Relaxed structures: Hf2Ti3N4

In Hf2Ti3N4, one Ti atom in 12 (3-fold site) was replaced by Mn or Zr. All runs used one cell of 36 atoms, in which the atoms and the lattice relaxed.

Hf2Ti3N4 (P-3m1), relaxed in PBEsol:
{"group": "P-3m1", "cell": {"a": 3.078, "c": 12.338}, "sites": [["Hf", "2d", "1/3", "2/3", 0.7953], ["N", "2c", 0, 0, 0.3127], ["N", "2d", "1/3", "2/3", 0.0968], ["Ti", "1a", 0, 0, 0], ["Ti", "2d", "1/3", "2/3", 0.4041]]}

Hf2Ti3N4 (P-3m1), relaxed in r2SCAN+rVV10:
{"group": "P-3m1", "cell": {"a": 3.09, "c": 12.392}, "sites": [["Hf", "2d", "1/3", "2/3", 0.2046], ["N", "2c", 0, 0, 0.3109], ["N", "2d", "1/3", "2/3", 0.9024], ["Ti", "1a", 0, 0, 0], ["Ti", "2d", "1/3", "2/3", 0.5946]]}

Hf2Ti3N4 (P-3m1), relaxed in HSE06:
{"group": "P-3m1", "cell": {"a": 3.085, "c": 12.373}, "sites": [["Hf", "2d", "1/3", "2/3", 0.2046], ["N", "2c", 0, 0, 0.312], ["N", "2d", "1/3", "2/3", 0.9034], ["Ti", "1a", 0, 0, 0], ["Ti", "2d", "1/3", "2/3", 0.5944]]}

Hf2Ti3N4 (P-3m1), relaxed in HSEsol:
{"group": "P-3m1", "cell": {"a": 3.064, "c": 12.294}, "sites": [["Hf", "2d", "1/3", "2/3", 0.2046], ["N", "2c", 0, 0, 0.3126], ["N", "2d", "1/3", "2/3", 0.9037], ["Ti", "1a", 0, 0, 0], ["Ti", "2d", "1/3", "2/3", 0.5948]]}

Mn substituting for Ti (3-fold site) in Hf2Ti3N4 (P-3m1), 1 in 12, spin-polarized, relaxed in r2SCAN:
{"group": "P3m1", "cell": {"a": 6.192, "c": 12.4}, "sites": [["Hf", "1a", 0, 0, 0.2044], ["Hf", "1c", "2/3", "1/3", 0.8005], ["Hf", "3d", 0.1666, 0.3333, 0.7943], ["Hf", "3d", 0.5002, 0.0003, 0.2054], ["Mn", "1a", 0, 0, 0.59], ["N", "1a", 0, 0, 0.9026], ["N", "1b", "1/3", "2/3", 0.3113], ["N", "1b", "1/3", "2/3", 0.687], ["N", "1c", "2/3", "1/3", 0.0977], ["N", "3d", 0.0018, 0.5009, 0.9022], ["N", "3d", 0.1668, 0.3336, 0.098], ["N", "3d", 0.3324, 0.1662, 0.3114], ["N", "3d", 0.3366, 0.1683, 0.6891], ["Ti", "1b", "1/3", "2/3", 0.9987], ["Ti", "1c", "2/3", "1/3", 0.4047], ["Ti", "3d", 0.1666, 0.3331, 0.405], ["Ti", "3d", 0.3356, 0.1678, 0.999], ["Ti", "3d", 0.5031, 0.0062, 0.5966]]}

Mn substituting for Ti (3-fold site) in Hf2Ti3N4 (P-3m1), 1 in 12, spin-polarized, relaxed in PBEsol:
{"group": "P3m1", "cell": {"a": 6.141, "c": 12.294}, "sites": [["Hf", "1a", 0, 0, 0.2053], ["Hf", "1c", "2/3", "1/3", 0.7972], ["Hf", "3d", 0, 0.5, 0.2058], ["Hf", "3d", 0.1662, 0.3323, 0.7934], ["Mn", "1a", 0, 0, 0.5987], ["N", "1a", 0, 0, 0.9027], ["N", "1b", "1/3", "2/3", 0.3145], ["N", "1b", "1/3", "2/3", 0.6849], ["N", "1c", "2/3", "1/3", 0.0967], ["N", "3d", 0.0005, 0.5003, 0.9022], ["N", "3d", 0.1667, 0.3334, 0.0971], ["N", "3d", 0.3325, 0.1663, 0.3143], ["N", "3d", 0.3347, 0.1673, 0.6852], ["Ti", "1b", "1/3", "2/3", 0.9991], ["Ti", "1c", "2/3", "1/3", 0.4033], ["Ti", "3d", 0.1658, 0.3316, 0.4061], ["Ti", "3d", 0.3338, 0.1669, 0.9992], ["Ti", "3d", 0.5023, 0.0047, 0.596]]}

Mn substituting for Ti (3-fold site) in Hf2Ti3N4 (P-3m1), 1 in 12, spin-polarized, relaxed in r2SCAN+rVV10:
{"group": "P3m1", "cell": {"a": 6.177, "c": 12.372}, "sites": [["Hf", "1a", 0, 0, 0.2045], ["Hf", "1c", "2/3", "1/3", 0.8002], ["Hf", "3d", 0.1666, 0.3332, 0.7943], ["Hf", "3d", 0.5002, 0.0003, 0.2055], ["Mn", "1a", 0, 0, 0.5904], ["N", "1a", 0, 0, 0.9027], ["N", "1b", "1/3", "2/3", 0.3115], ["N", "1b", "1/3", "2/3", 0.6868], ["N", "1c", "2/3", "1/3", 0.0976], ["N", "3d", 0.0017, 0.5009, 0.9023], ["N", "3d", 0.1668, 0.3336, 0.0979], ["N", "3d", 0.3324, 0.1662, 0.3117], ["N", "3d", 0.3364, 0.1682, 0.6888], ["Ti", "1b", "1/3", "2/3", 0.9987], ["Ti", "1c", "2/3", "1/3", 0.4049], ["Ti", "3d", 0.1665, 0.3331, 0.4053], ["Ti", "3d", 0.3354, 0.1677, 0.9991], ["Ti", "3d", 0.503, 0.006, 0.5963]]}

Mn substituting for Ti (3-fold site) in Hf2Ti3N4 (P-3m1), 1 in 12, spin-polarized, relaxed in HSE06:
{"group": "P3m1", "cell": {"a": 6.175, "c": 12.375}, "sites": [["Hf", "1a", 0, 0, 0.2033], ["Hf", "1c", "2/3", "1/3", 0.803], ["Hf", "3d", 0.167, 0.3339, 0.7944], ["Hf", "3d", 0.5003, 0.0007, 0.2056], ["Mn", "1a", 0, 0, 0.5871], ["N", "1a", 0, 0, 0.9043], ["N", "1b", "1/3", "2/3", 0.3114], ["N", "1b", "1/3", "2/3", 0.6856], ["N", "1c", "2/3", "1/3", 0.0969], ["N", "3d", 0.0033, 0.5017, 0.9035], ["N", "3d", 0.167, 0.334, 0.0972], ["N", "3d", 0.3321, 0.1661, 0.3119], ["N", "3d", 0.339, 0.1695, 0.6891], ["Ti", "1b", "1/3", "2/3", 0.9984], ["Ti", "1c", "2/3", "1/3", 0.4051], ["Ti", "3d", 0.1673, 0.3346, 0.4037], ["Ti", "3d", 0.3376, 0.1688, 0.9986], ["Ti", "3d", 0.5034, 0.0068, 0.5975]]}

Mn substituting for Ti (3-fold site) in Hf2Ti3N4 (P-3m1), 1 in 12, spin-polarized, relaxed in HSEsol:
{"group": "P3m1", "cell": {"a": 6.13, "c": 12.289}, "sites": [["Hf", "1a", 0, 0, 0.2037], ["Hf", "1c", "2/3", "1/3", 0.8024], ["Hf", "3d", 0.1669, 0.3339, 0.7944], ["Hf", "3d", 0.5003, 0.0005, 0.2057], ["Mn", "1a", 0, 0, 0.5886], ["N", "1a", 0, 0, 0.9046], ["N", "1b", "1/3", "2/3", 0.3123], ["N", "1b", "1/3", "2/3", 0.6849], ["N", "1c", "2/3", "1/3", 0.0964], ["N", "3d", 0.0028, 0.5014, 0.9039], ["N", "3d", 0.1669, 0.3338, 0.0968], ["N", "3d", 0.3323, 0.1661, 0.3127], ["N", "3d", 0.3382, 0.1691, 0.6881], ["Ti", "1b", "1/3", "2/3", 0.9984], ["Ti", "1c", "2/3", "1/3", 0.4047], ["Ti", "3d", 0.167, 0.334, 0.4038], ["Ti", "3d", 0.3368, 0.1684, 0.9985], ["Ti", "3d", 0.5031, 0.0063, 0.5974]]}

Zr substituting for Ti (3-fold site) in Hf2Ti3N4 (P-3m1), 1 in 12, relaxed in r2SCAN:
{"group": "P3m1", "cell": {"a": 6.22, "c": 12.488}, "sites": [["Hf", "1a", 0, 0, 0.2029], ["Hf", "1c", "2/3", "1/3", 0.7982], ["Hf", "3d", 0.167, 0.334, 0.7974], ["Hf", "3d", 0.5004, 0.0007, 0.2034], ["N", "1a", 0, 0, 0.9032], ["N", "1b", "1/3", "2/3", 0.3081], ["N", "1b", "1/3", "2/3", 0.6908], ["N", "1c", "2/3", "1/3", 0.0972], ["N", "3d", 0.0008, 0.5004, 0.9034], ["N", "3d", 0.1667, 0.3333, 0.0975], ["N", "3d", 0.3333, 0.1666, 0.3084], ["N", "3d", 0.3402, 0.1701, 0.6934], ["Ti", "1b", "1/3", "2/3", 0.0005], ["Ti", "1c", "2/3", "1/3", 0.4065], ["Ti", "3d", 0.0026, 0.5013, 0.5963], ["Ti", "3d", 0.1683, 0.3367, 0.401], ["Ti", "3d", 0.3326, 0.1663, 0.0004], ["Zr", "1a", 0, 0, 0.5887]]}

Zr substituting for Ti (3-fold site) in Hf2Ti3N4 (P-3m1), 1 in 12, relaxed in PBEsol:
{"group": "P3m1", "cell": {"a": 6.179, "c": 12.407}, "sites": [["Hf", "1a", 0, 0, 0.203], ["Hf", "1c", "2/3", "1/3", 0.7984], ["Hf", "3d", 0.1669, 0.3339, 0.7972], ["Hf", "3d", 0.5004, 0.0008, 0.2034], ["N", "1a", 0, 0, 0.9041], ["N", "1b", "1/3", "2/3", 0.3098], ["N", "1b", "1/3", "2/3", 0.6889], ["N", "1c", "2/3", "1/3", 0.0963], ["N", "3d", 0.0008, 0.5004, 0.9043], ["N", "3d", 0.1667, 0.3334, 0.0966], ["N", "3d", 0.3332, 0.1666, 0.3106], ["N", "3d", 0.3406, 0.1703, 0.6913], ["Ti", "1b", "1/3", "2/3", 0.0006], ["Ti", "1c", "2/3", "1/3", 0.4053], ["Ti", "3d", 0.0026, 0.5013, 0.5981], ["Ti", "3d", 0.1684, 0.3369, 0.3997], ["Ti", "3d", 0.3327, 0.1663, 0.0004], ["Zr", "1a", 0, 0, 0.5887]]}

Zr substituting for Ti (3-fold site) in Hf2Ti3N4 (P-3m1), 1 in 12, relaxed in r2SCAN+rVV10:
{"group": "P3m1", "cell": {"a": 6.205, "c": 12.463}, "sites": [["Hf", "1a", 0, 0, 0.2029], ["Hf", "1c", "2/3", "1/3", 0.7983], ["Hf", "3d", 0.167, 0.334, 0.7974], ["Hf", "3d", 0.5004, 0.0007, 0.2034], ["N", "1a", 0, 0, 0.9033], ["N", "1b", "1/3", "2/3", 0.3082], ["N", "1b", "1/3", "2/3", 0.6906], ["N", "1c", "2/3", "1/3", 0.0971], ["N", "3d", 0.0008, 0.5004, 0.9036], ["N", "3d", 0.1667, 0.3333, 0.0973], ["N", "3d", 0.3333, 0.1667, 0.3086], ["N", "3d", 0.3403, 0.1701, 0.6932], ["Ti", "1b", "1/3", "2/3", 0.0005], ["Ti", "1c", "2/3", "1/3", 0.4066], ["Ti", "3d", 0.0025, 0.5013, 0.5962], ["Ti", "3d", 0.1683, 0.3367, 0.4011], ["Ti", "3d", 0.3325, 0.1663, 0.0004], ["Zr", "1a", 0, 0, 0.5886]]}

Zr substituting for Ti (3-fold site) in Hf2Ti3N4 (P-3m1), 1 in 12, relaxed in HSE06:
{"group": "P3m1", "cell": {"a": 6.195, "c": 12.442}, "sites": [["Hf", "1a", 0, 0, 0.2026], ["Hf", "1c", "2/3", "1/3", 0.7986], ["Hf", "3d", 0.167, 0.334, 0.7973], ["Hf", "3d", 0.5003, 0.0006, 0.2034], ["N", "1a", 0, 0, 0.9043], ["N", "1b", "1/3", "2/3", 0.3094], ["N", "1b", "1/3", "2/3", 0.6894], ["N", "1c", "2/3", "1/3", 0.096], ["N", "3d", 0.0009, 0.5005, 0.9045], ["N", "3d", 0.1667, 0.3334, 0.0964], ["N", "3d", 0.3332, 0.1666, 0.3095], ["N", "3d", 0.341, 0.1705, 0.6923], ["Ti", "1b", "1/3", "2/3", 0.0005], ["Ti", "1c", "2/3", "1/3", 0.4067], ["Ti", "3d", 0.0022, 0.5011, 0.5962], ["Ti", "3d", 0.1683, 0.3365, 0.4012], ["Ti", "3d", 0.332, 0.166, 0.0004], ["Zr", "1a", 0, 0, 0.5888]]}
